Relaxed structures: GeRuSi

In GeRuSi, every Ru atom was replaced by Co, Ni or Ir. Each began in the structure of GeRuSi, and the atoms and the lattice relaxed within its symmetry.

GeCoSi (Pnma), relaxed in PBEsol (GPAW):
{"group": "Pnma", "cell": {"a": 5.688, "b": 4.284, "c": 6.557}, "sites": [["Co", "4c", 0.177, 0.25, 0.5023], ["Ge", "4c", 0.071, 0.25, 0.8651], ["Si", "4c", 0.1733, 0.75, 0.6688]]}

GeNiSi (Pnma), relaxed in PBEsol (GPAW):
{"group": "Pnma", "cell": {"a": 6.193, "b": 4.362, "c": 6.211}, "sites": [["Ge", "4c", 0.0965, 0.25, 0.8643], ["Ni", "4c", 0.2404, 0.25, 0.491], ["Si", "4c", 0.1088, 0.75, 0.6297]]}

GeIrSi (Pnma), relaxed in PBEsol (GPAW):
{"group": "Pnma", "cell": {"a": 6.005, "b": 4.506, "c": 6.794}, "sites": [["Ge", "4c", 0.0746, 0.25, 0.866], ["Ir", "4c", 0.178, 0.25, 0.4963], ["Si", "4c", 0.1811, 0.75, 0.6621]]}

GeNiSi (Pnma), held on the lattice of GeRuSi, relaxed in r2SCAN (VASP):
{"group": "Pnma", "cell": {"a": 5.92, "b": 4.288, "c": 6.97}, "sites": [["Ge", "4c", 0.0914, 0.25, 0.8737], ["Ni", "4c", 0.2128, 0.25, 0.4917], ["Si", "4c", 0.1424, 0.75, 0.6604]]}

GeNiSi (Pnma), held on the lattice of GeRuSi, relaxed in PBEsol (GPAW):
{"group": "Pnma", "cell": {"a": 5.843, "b": 4.269, "c": 7.007}, "sites": [["Ge", "4c", 0.0803, 0.25, 0.8717], ["Ni", "4c", 0.1949, 0.25, 0.4949], ["Si", "4c", 0.1589, 0.75, 0.6683]]}
